Computed properties of CsPbSnBr5 (Fmmm)

This crystal was derived from CsPbSnCl5 (Fmmm; itself made from CsPb2Br5 by substitution) by replacing Cl by Br.

Method
Structure relaxed by PBE in the program GPAW. Also run on that structure: r2SCAN (VASP). Relaxed separately: the machine-learned potential MACE-MPA-0.

Computing times, on virtual CPUs of a shared server
Method | k-points | One run
PBE (GPAW) | 3×3×3 | 4.8 min on 4 CPUs
r2SCAN (VASP) | 3×3×3 | not given
MACE-MPA-0 | n/a | under 1 s on 1 CPU
One run is the wall time to compute the 16-atom cell from scratch, at fixed geometry with those k-points, plus any analysis of its bands, orbitals and charges, which differs between methods.

Spin-orbit coupling is left out of the properties listed below, though the crystal holds Pb. The formation energy's elemental references include the Br2 molecule.

Structure
The crystal is orthorhombic (Fmmm). Its primitive cell in POSCAR format:
CsPbSnBr5
1.0
0 6.063 8.0731
6.0795 0 8.0731
6.0795 6.063 0
Br Sn Cs Pb
10 2 2 2
Direct
0 0 0.5
0.5 0.5 0
0.7206 0.0363 0.9637
0.2794 0.9637 0.0363
0.0363 0.7206 0.2794
0.9637 0.2794 0.7206
0.2194 0.5298 0.7806
0.7806 0.4702 0.2194
0.5298 0.2194 0.4702
0.4702 0.7806 0.5298
0.6767 0.3233 0.6767
0.3233 0.6767 0.3233
0.25 0.25 0.25
0.75 0.75 0.75
0.1764 0.8236 0.8236
0.8236 0.1764 0.1764

Properties
Method | Band gap (eV) | Formation energy (eV/atom) | Volume per atom (Å³) | Bulk modulus (GPa)
PBE | 2.54 | −1.212 | 37.20 | n/a
MACE-MPA-0 | n/a | −1.280 | 37.49 | 10
r2SCAN | 2.88 | n/a | n/a | n/a

In PBE the gap is indirect; the valence edge is mainly Br p and Sn s; the conduction edge is mainly Sn p. Local-orbital LDA in the program SIESTA disagrees on the volume per atom, giving 30.97 Å³.

Stability
At 0 K, local-orbital LDA in the program SIESTA finds no imaginary vibration at the zone centre, though MACE-MPA-0 finds it unstable, with imaginary vibration at the zone centre (down to 51i cm⁻¹).